Relaxed structures: Ti2Cu3Al

Films of Ti2Cu3Al with (010) faces were cut to different thicknesses. Each has the bulk's composition, and bare surfaces. Indices refer to the conventional cell of the ordered crystal (Cmmm). On the cubic axes of the simpler crystal in which Al and Ti aren't told apart, (010) is of the type {110}. The in-plane lattice was held at the bulk's, and all atoms relaxed.

Ti2Cu3Al (Cmmm), spin-polarized, relaxed in r2SCAN (VASP):
{"group": "Cmmm", "cell": {"a": 4.155, "b": 12.785, "c": 3.136}, "sites": [["Al", "2a", 0, 0, 0], ["Cu", "2c", 0, 0.5, 0.5], ["Cu", "4j", 0, 0.151, 0.5], ["Ti", "4i", 0, 0.3266, 0]]}

The (010) surface of Ti2Cu3Al (Cmmm), 6.3 Å film, spin-polarized, relaxed in r2SCAN (VASP):
6
Lattice="3.1363 0 0 0 4.1549 0 0 0 17.3414" pbc="T T F"
Ti 0 0 6.476
Cu 1.568 2.077 6.773
Cu 1.568 0 8.671
Al 0 2.077 8.671
Cu 1.568 2.077 10.568
Ti 0 0 10.865

The (010) surface of Ti2Cu3Al (Cmmm), 6.3 Å film, spin-polarized, relaxed in PBEsol (VASP):
6
Lattice="3.1192 0 0 0 4.1323 0 0 0 17.3414" pbc="T T F"
Ti 0 0 6.493
Cu 1.56 2.066 6.759
Cu 1.56 0 8.671
Al 0 2.066 8.671
Cu 1.56 2.066 10.583
Ti 0 0 10.849

The (010) surface of Ti2Cu3Al (Cmmm), 12.7 Å film, spin-polarized, relaxed in r2SCAN (VASP):
12
Lattice="3.1363 0 0 0 4.1549 0 0 0 23.6698" pbc="T T F"
Ti 0 0 6.436
Cu 1.568 2.077 6.753
Cu 1.568 0 8.594
Al 0 2.077 8.656
Cu 1.568 2.077 10.6
Ti 0 0 10.845
Ti 0 2.077 12.824
Cu 1.568 0 13.07
Al 0 0 15.014
Cu 1.568 2.077 15.075
Cu 1.568 0 16.917
Ti 0 2.077 17.234

The (010) surface of Ti2Cu3Al (Cmmm), 12.7 Å film, spin-polarized, relaxed in PBEsol (VASP):
12
Lattice="3.1192 0 0 0 4.1323 0 0 0 23.6698" pbc="T T F"
Ti 0 0 6.481
Cu 1.56 2.066 6.776
Cu 1.56 0 8.62
Al 0 2.066 8.691
Cu 1.56 2.066 10.657
Ti 0 0 10.826
Ti 0 2.066 12.844
Cu 1.56 0 13.013
Al 0 0 14.979
Cu 1.56 2.066 15.05
Cu 1.56 0 16.894
Ti 0 2.066 17.189

The (010) surface of Ti2Cu3Al (Cmmm), 19.0 Å film, spin-polarized, relaxed in r2SCAN (VASP):
18
Lattice="3.1363 0 0 0 4.1549 0 0 0 29.9981" pbc="T T F"
Ti 0 0 6.401
Cu 1.568 2.077 6.717
Cu 1.568 0 8.566
Al 0 2.077 8.62
Cu 1.568 2.077 10.556
Ti 0 0 10.818
Ti 0 2.077 12.788
Cu 1.568 0 13.054
Al 0 0 14.999
Cu 1.568 2.077 14.999
Cu 1.568 0 16.944
Ti 0 2.077 17.21
Ti 0 0 19.18
Cu 1.568 2.077 19.443
Cu 1.568 0 21.432
Al 0 2.077 21.378
Cu 1.568 2.077 23.281
Ti 0 0 23.597

The (010) surface of Ti2Cu3Al (Cmmm), 19.0 Å film, spin-polarized, relaxed in PBEsol (VASP):
18
Lattice="3.1192 0 0 0 4.1323 0 0 0 29.9981" pbc="T T F"
Ti 0 0 6.467
Cu 1.56 2.066 6.761
Cu 1.56 0 8.612
Al 0 2.066 8.674
Cu 1.56 2.066 10.63
Ti 0 0 10.825
Ti 0 2.066 12.826
Cu 1.56 0 13.038
Al 0 0 14.999
Cu 1.56 2.066 14.999
Cu 1.56 0 16.96
Ti 0 2.066 17.172
Ti 0 0 19.173
Cu 1.56 2.066 19.368
Al 0 2.066 21.324
Cu 1.56 0 21.386
Cu 1.56 2.066 23.237
Ti 0 0 23.531
